Relaxed structures: Ir

In pure Ir, a fraction x of the Ir atoms was replaced by Ru. Every composition used one cell of 4 atoms, and the atoms and the lattice relaxed.

RuIr (P4/mmm), relaxed in LDA (ABINIT):
{"group": "P4/mmm", "cell": {"a": 2.668, "c": 3.783}, "sites": [["Ir", "1d", 0.5, 0.5, 0.5], ["Ru", "1a", 0, 0, 0]]}

Ru3Ir (Pm-3m), relaxed in PBEsol (VASP):
{"group": "Pm-3m", "cell": {"a": 3.782}, "sites": [["Ir", "1b", 0.5, 0.5, 0.5], ["Ru", "3d", 0, 0, 0.5]]}
